Relaxed structures: SiS2

In SiS2, one S atom in 48 was replaced by C, Sn or Te. All runs used one cell of 72 atoms, in which the atoms and the lattice relaxed.

SiS2 (P-3m1), relaxed in rVV10 (our DFT code):
{"group": "P-3m1", "cell": {"a": 3.326, "c": 5.841}, "sites": [["S", "2d", "1/3", "2/3", 0.7723], ["Si", "1a", 0, 0, 0]]}

C substituting for S in SiS2 (P-3m1), 1 in 48, relaxed in rVV10 (our DFT code):
{"group": "P31m", "cell": {"a": 11.509, "c": 11.654}, "sites": [["C", "1a", 0, 0, 0.0484], ["S", "1a", 0, 0, 0.615], ["S", "2b", "1/3", "2/3", 0.1172], ["S", "2b", "1/3", "2/3", 0.6148], ["S", "3c", 0, 0.166, 0.3862], ["S", "3c", 0, 0.1725, 0.8797], ["S", "3c", 0, 0.5001, 0.6149], ["S", "3c", 0, 0.5003, 0.1163], ["S", "3c", 0, 0.6667, 0.3865], ["S", "3c", 0, 0.6678, 0.8888], ["S", "6d", 0.1627, 0.3289, 0.1154], ["S", "6d", 0.1666, 0.3334, 0.6146], ["S", "6d", 0.1666, 0.4999, 0.3864], ["S", "6d", 0.1671, 0.5014, 0.8885], ["Si", "3c", 0, 0.3332, 0.9997], ["Si", "3c", 0, 0.3336, 0.5004], ["Si", "3c", 0, 0.8334, 0.5006], ["Si", "3c", 0, 0.8374, 0.001], ["Si", "6d", 0.1663, 0.6677, 0.0029], ["Si", "6d", 0.1667, 0.6666, 0.5006]]}

C substituting for S in SiS2 (P-3m1), 1 in 48, relaxed in r2SCAN+D3(BJ) (our DFT code):
{"group": "P31m", "cell": {"a": 11.33, "c": 11.674}, "sites": [["C", "1a", 0, 0, 0.9508], ["S", "1a", 0, 0, 0.3869], ["S", "2b", "1/3", "2/3", 0.3871], ["S", "2b", "1/3", "2/3", 0.8847], ["S", "3c", 0, 0.3326, 0.1096], ["S", "3c", 0, 0.3333, 0.6118], ["S", "3c", 0, 0.4998, 0.8855], ["S", "3c", 0, 0.5, 0.387], ["S", "3c", 0, 0.8282, 0.1179], ["S", "3c", 0, 0.8339, 0.612], ["S", "6d", 0.1631, 0.8339, 0.8864], ["S", "6d", 0.1666, 0.8332, 0.3872], ["S", "6d", 0.1666, 0.6667, 0.6119], ["S", "6d", 0.1671, 0.666, 0.1098], ["Si", "3c", 0, 0.1634, 0.9993], ["Si", "3c", 0, 0.1666, 0.4994], ["Si", "3c", 0, 0.6665, 0.4996], ["Si", "3c", 0, 0.6669, 0], ["Si", "6d", 0.1663, 0.4988, 0.9972], ["Si", "6d", "1/6", 0.5, 0.4995]]}

C substituting for S in SiS2 (P-3m1), 1 in 48, relaxed in HSE06+D3(BJ) (VASP):
{"group": "P31m", "cell": {"a": 11.189, "c": 11.294}, "sites": [["C", "1a", 0, 0, 0.0525], ["S", "1a", 0, 0, 0.6162], ["S", "2b", "1/3", "2/3", 0.1182], ["S", "2b", "1/3", "2/3", 0.616], ["S", "3c", 0, 0.166, 0.3847], ["S", "3c", 0, 0.1709, 0.8797], ["S", "3c", 0, 0.5, 0.6161], ["S", "3c", 0, 0.5, 0.1172], ["S", "3c", 0, 0.6666, 0.3852], ["S", "3c", 0, 0.6673, 0.8872], ["S", "6d", 0.1635, 0.3299, 0.1167], ["S", "6d", 0.1666, 0.3333, 0.6158], ["S", "6d", 0.1667, 0.5, 0.3851], ["S", "6d", 0.1672, 0.5011, 0.8869], ["Si", "3c", 0, 0.333, 0.9998], ["Si", "3c", 0, 0.3334, 0.5003], ["Si", "3c", 0, 0.8335, 0.5006], ["Si", "3c", 0, 0.8356, 0.0011], ["Si", "6d", 0.1664, 0.6674, 0.0026], ["Si", "6d", 0.1667, 0.6666, 0.5006]]}

Sn substituting for S in SiS2 (P-3m1), 1 in 48, relaxed in rVV10 (our DFT code):
{"group": "P31m", "cell": {"a": 11.545, "c": 11.833}, "sites": [["S", "1a", 0, 0, 0.389], ["S", "2b", "1/3", "2/3", 0.3868], ["S", "2b", "1/3", "2/3", 0.8861], ["S", "3c", 0, 0.3334, 0.6119], ["S", "3c", 0, 0.3391, 0.1192], ["S", "3c", 0, 0.4987, 0.3862], ["S", "3c", 0, 0.5014, 0.8878], ["S", "3c", 0, 0.8311, 0.6115], ["S", "3c", 0, 0.8346, 0.121], ["S", "6d", 0.1608, 0.3243, 0.8904], ["S", "6d", 0.1664, 0.3332, 0.3873], ["S", "6d", 0.1668, 0.6658, 0.612], ["S", "6d", 0.1674, 0.6692, 0.1125], ["Si", "3c", 0, 0.1688, 0.498], ["Si", "3c", 0, 0.1756, 0.0189], ["Si", "3c", 0, 0.6613, 0.4972], ["Si", "3c", 0, 0.6685, 0.0004], ["Si", "6d", 0.1665, 0.5032, 0.0008], ["Si", "6d", 0.1677, 0.5003, 0.4999], ["Sn", "1a", 0, 0, 0.7919]]}

Te substituting for S in SiS2 (P-3m1), 1 in 48, relaxed in rVV10 (our DFT code):
{"group": "P31m", "cell": {"a": 11.563, "c": 11.787}, "sites": [["S", "1a", 0, 0, 0.6151], ["S", "2b", "1/3", "2/3", 0.109], ["S", "2b", "1/3", "2/3", 0.6141], ["S", "3c", 0, 0.1664, 0.8871], ["S", "3c", 0, 0.1681, 0.391], ["S", "3c", 0, 0.4992, 0.1091], ["S", "3c", 0, 0.5002, 0.6143], ["S", "3c", 0, 0.6656, 0.8837], ["S", "3c", 0, 0.667, 0.389], ["S", "6d", 0.1665, 0.5, 0.3888], ["S", "6d", 0.1666, 0.4998, 0.8832], ["S", "6d", 0.1667, 0.8327, 0.6151], ["S", "6d", 0.1685, 0.8289, 0.1098], ["Si", "3c", 0, 0.3333, 0.9968], ["Si", "3c", 0, 0.3341, 0.5028], ["Si", "3c", 0, 0.8271, 0.9985], ["Si", "3c", 0, 0.8326, 0.5032], ["Si", "6d", 0.1669, 0.6667, 0.5013], ["Si", "6d", 0.1675, 0.6653, 0.9964], ["Te", "1a", 0, 0, 0.145]]}

Te substituting for S in SiS2 (P-3m1), 1 in 48, relaxed in r2SCAN+D3(BJ) (our DFT code):
{"group": "P31m", "cell": {"a": 11.38, "c": 11.807}, "sites": [["S", "1a", 0, 0, 0.6135], ["S", "2b", "1/3", "2/3", 0.1068], ["S", "2b", "1/3", "2/3", 0.6125], ["S", "3c", 0, 0.166, 0.8893], ["S", "3c", 0, 0.1678, 0.3927], ["S", "3c", 0, 0.4993, 0.107], ["S", "3c", 0, 0.5003, 0.6128], ["S", "3c", 0, 0.6657, 0.8853], ["S", "3c", 0, 0.667, 0.391], ["S", "6d", 0.1665, 0.5, 0.3909], ["S", "6d", 0.1666, 0.4996, 0.8847], ["S", "6d", 0.1668, 0.8329, 0.6134], ["S", "6d", 0.1685, 0.8289, 0.1079], ["Si", "3c", 0, 0.3333, 0.9968], ["Si", "3c", 0, 0.334, 0.5028], ["Si", "3c", 0, 0.8273, 0.9989], ["Si", "3c", 0, 0.8328, 0.5031], ["Si", "6d", 0.1669, 0.6668, 0.5016], ["Si", "6d", 0.1675, 0.6652, 0.9959], ["Te", "1a", 0, 0, 0.143]]}

Te substituting for S in SiS2 (P-3m1), 1 in 48, relaxed in HSE06+D3(BJ) (VASP):
{"group": "P31m", "cell": {"a": 11.234, "c": 11.399}, "sites": [["S", "1a", 0, 0, 0.6164], ["S", "2b", "1/3", "2/3", 0.111], ["S", "2b", "1/3", "2/3", 0.6153], ["S", "3c", 0, 0.1663, 0.8855], ["S", "3c", 0, 0.1681, 0.3896], ["S", "3c", 0, 0.4994, 0.1109], ["S", "3c", 0, 0.5005, 0.6157], ["S", "3c", 0, 0.6651, 0.8822], ["S", "3c", 0, 0.6671, 0.3873], ["S", "6d", 0.1664, 0.4998, 0.3872], ["S", "6d", 0.1667, 0.4996, 0.8821], ["S", "6d", 0.1669, 0.8328, 0.6164], ["S", "6d", 0.1682, 0.8293, 0.1113], ["Si", "3c", 0, 0.3331, 0.9973], ["Si", "3c", 0, 0.3341, 0.5028], ["Si", "3c", 0, 0.8275, 0.9979], ["Si", "3c", 0, 0.8328, 0.503], ["Si", "6d", 0.1669, 0.6668, 0.5011], ["Si", "6d", 0.1674, 0.6652, 0.9966], ["Te", "1a", 0, 0, 0.1456]]}
